Crystal record: Zr5Co4Cu (P4/mmm)

Zr5Co4Cu was derived from Sc5Co4Ni (P4/mmm) by replacing Ni by Cu, then replacing Sc by Zr.

Structure relaxed by r2SCAN in a DFT program. Relaxed separately: the hybrid HSE06, PBEsol and the machine-learned potential PET-OMat-S.

Computing times, on virtual CPUs of a shared AMD EPYC server
Method | k-points | One run
r2SCAN | 11×11×2 | 66 s on 1 CPU
PBEsol | 11×11×2 | 43 s on 1 CPU
r2SCAN (second run) | 11×11×2 | 40 s on 1 CPU
HSE06 | 10×10×2 | 70 s on 6 CPUs
PET-OMat-S | n/a | under 1 s on 1 CPU
One run is the wall time to compute the 10-atom cell from scratch, at fixed geometry with those k-points, plus any analysis of its bands, orbitals and charges, which differs between methods.

The properties listed below are for a state with no moment on Co. HSE06 tends to make a metal's bands too wide and its moments too large, so a GGA is often nearer to measurement. The density of states is a broadened average over interpolated bands, and can be 20% or more from the value at the Fermi level itself.

The crystal is tetragonal, P4/mmm (No. 123), with a = 3.194 Å, c = 15.762 Å. Its sites are Zr 1a (0, 0, 0), 2g (0, 0, 0.1967), 2g (0, 0, 0.3940); Co 2h (1/2, 1/2, 0.0977), 2h (1/2, 1/2, 0.2937); Cu 1d (1/2, 1/2, 1/2).

At 0 K, r2SCAN finds no imaginary vibration at the zone centre.

Property | r2SCAN | HSE06 | PBEsol | PET-OMat-S
Formation energy (eV/atom) | −0.147 | 0.025 | −0.266 | −0.268
Volume per atom (Å³) | 16.08 | 16.03 | 15.68 | 16.44
Bulk modulus (GPa) | n/a | n/a | 158 | 127
Density of states at E_F (states/eV per atom) | 1.06 | 0.70 | 1.11 | n/a
Shear modulus (GPa) | n/a | n/a | 38 | 35
Debye temperature from elasticity (K) | n/a | n/a | 293 | 284
Highest phonon at Γ (cm⁻¹) | 233 | n/a | 235 | 215

It has no band gap in r2SCAN, and the states at the Fermi level are mainly Co d and Zr d. It has none in HSE06 either.